Relaxed structures: TaNbMo4

In TaNbMo4, every Ta atom was replaced by Ti or W. Each began in the structure of TaNbMo4, and the atoms and the lattice relaxed within its symmetry.

TaNbMo4 (P-3m1), relaxed in LDA (VASP):
{"group": "P-3m1", "cell": {"a": 4.449, "c": 5.506}, "sites": [["Mo", "2d", "1/3", "2/3", 0.1694], ["Mo", "2d", "1/3", "2/3", 0.6698], ["Nb", "1b", 0, 0, 0.5], ["Ta", "1a", 0, 0, 0]]}

TaNbMo4 (P-3m1), relaxed in SCAN+rVV10 (VASP):
{"group": "P-3m1", "cell": {"a": 4.481, "c": 5.559}, "sites": [["Mo", "2d", "1/3", "2/3", 0.1698], ["Mo", "2d", "1/3", "2/3", 0.6713], ["Nb", "1b", 0, 0, 0.5], ["Ta", "1a", 0, 0, 0]]}

TaNbMo4 (P-3m1), relaxed in r2SCAN+SOC (our DFT code):
{"group": "P-3m1", "cell": {"a": 4.499, "c": 5.584}, "sites": [["Mo", "2d", "1/3", "2/3", 0.17], ["Mo", "2d", "1/3", "2/3", 0.6712], ["Nb", "1b", 0, 0, 0.5], ["Ta", "1a", 0, 0, 0]]}

TaNbMo4 (P-3m1), relaxed in HSE06 (our DFT code):
{"group": "P-3m1", "cell": {"a": 4.485, "c": 5.547}, "sites": [["Mo", "2d", "1/3", "2/3", 0.1705], ["Mo", "2d", "1/3", "2/3", 0.6717], ["Nb", "1b", 0, 0, 0.5], ["Ta", "1a", 0, 0, 0]]}

TaNbMo4 (P-3m1), relaxed in HISS (our DFT code):
{"group": "P-3m1", "cell": {"a": 4.46, "c": 5.586}, "sites": [["Mo", "2d", "1/3", "2/3", 0.1713], ["Mo", "2d", "1/3", "2/3", 0.6729], ["Nb", "1b", 0, 0, 0.5], ["Ta", "1a", 0, 0, 0]]}

TiNbMo4 (P-3m1), relaxed in PBEsol (our DFT code):
{"group": "P-3m1", "cell": {"a": 4.434, "c": 5.492}, "sites": [["Mo", "2d", "1/3", "2/3", 0.1685], ["Mo", "2d", "1/3", "2/3", 0.6729], ["Nb", "1b", 0, 0, 0.5], ["Ti", "1a", 0, 0, 0]]}

TiNbMo4 (P-3m1), relaxed in LDA (VASP):
{"group": "P-3m1", "cell": {"a": 4.41, "c": 5.457}, "sites": [["Mo", "2d", "1/3", "2/3", 0.1677], ["Mo", "2d", "1/3", "2/3", 0.6726], ["Nb", "1b", 0, 0, 0.5], ["Ti", "1a", 0, 0, 0]]}

TiNbMo4 (P-3m1), relaxed in SCAN+rVV10 (VASP):
{"group": "P-3m1", "cell": {"a": 4.446, "c": 5.535}, "sites": [["Mo", "2d", "1/3", "2/3", 0.1696], ["Mo", "2d", "1/3", "2/3", 0.6743], ["Nb", "1b", 0, 0, 0.5], ["Ti", "1a", 0, 0, 0]]}

TiNbMo4 (P-3m1), relaxed in r2SCAN+SOC (our DFT code):
{"group": "P-3m1", "cell": {"a": 4.455, "c": 5.57}, "sites": [["Mo", "2d", "1/3", "2/3", 0.1697], ["Mo", "2d", "1/3", "2/3", 0.6738], ["Nb", "1b", 0, 0, 0.5], ["Ti", "1a", 0, 0, 0]]}

TiNbMo4 (P-3m1), relaxed in HSE06 (our DFT code):
{"group": "P-3m1", "cell": {"a": 4.422, "c": 5.579}, "sites": [["Mo", "2d", "1/3", "2/3", 0.1712], ["Mo", "2d", "1/3", "2/3", 0.6739], ["Nb", "1b", 0, 0, 0.5], ["Ti", "1a", 0, 0, 0]]}

TiNbMo4 (P-3m1), relaxed in HISS (our DFT code):
{"group": "P-3m1", "cell": {"a": 4.39, "c": 5.651}, "sites": [["Mo", "2d", "1/3", "2/3", 0.1727], ["Mo", "2d", "1/3", "2/3", 0.6752], ["Nb", "1b", 0, 0, 0.5], ["Ti", "1a", 0, 0, 0]]}

WNbMo4 (P-3m1), relaxed in PBEsol (our DFT code):
{"group": "P-3m1", "cell": {"a": 4.463, "c": 5.465}, "sites": [["Mo", "2d", "1/3", "2/3", 0.167], ["Mo", "2d", "1/3", "2/3", 0.6699], ["Nb", "1b", 0, 0, 0.5], ["W", "1a", 0, 0, 0]]}

WNbMo4 (P-3m1), relaxed in LDA (VASP):
{"group": "P-3m1", "cell": {"a": 4.442, "c": 5.442}, "sites": [["Mo", "2d", "1/3", "2/3", 0.1672], ["Mo", "2d", "1/3", "2/3", 0.6696], ["Nb", "1b", 0, 0, 0.5], ["W", "1a", 0, 0, 0]]}

WNbMo4 (P-3m1), relaxed in SCAN+rVV10 (VASP):
{"group": "P-3m1", "cell": {"a": 4.474, "c": 5.484}, "sites": [["Mo", "2d", "1/3", "2/3", 0.1669], ["Mo", "2d", "1/3", "2/3", 0.6702], ["Nb", "1b", 0, 0, 0.5], ["W", "1a", 0, 0, 0]]}

WNbMo4 (P-3m1), relaxed in r2SCAN+SOC (our DFT code):
{"group": "P-3m1", "cell": {"a": 4.492, "c": 5.501}, "sites": [["Mo", "2d", "1/3", "2/3", 0.167], ["Mo", "2d", "1/3", "2/3", 0.6705], ["Nb", "1b", 0, 0, 0.5], ["W", "1a", 0, 0, 0]]}

WNbMo4 (P-3m1), relaxed in HSE06 (our DFT code):
{"group": "P-3m1", "cell": {"a": 4.449, "c": 5.543}, "sites": [["Mo", "2d", "1/3", "2/3", 0.1677], ["Mo", "2d", "1/3", "2/3", 0.6712], ["Nb", "1b", 0, 0, 0.5], ["W", "1a", 0, 0, 0]]}

WNbMo4 (P-3m1), relaxed in HISS (our DFT code):
{"group": "P-3m1", "cell": {"a": 4.444, "c": 5.528}, "sites": [["Mo", "2d", "1/3", "2/3", 0.1682], ["Mo", "2d", "1/3", "2/3", 0.6719], ["Nb", "1b", 0, 0, 0.5], ["W", "1a", 0, 0, 0]]}
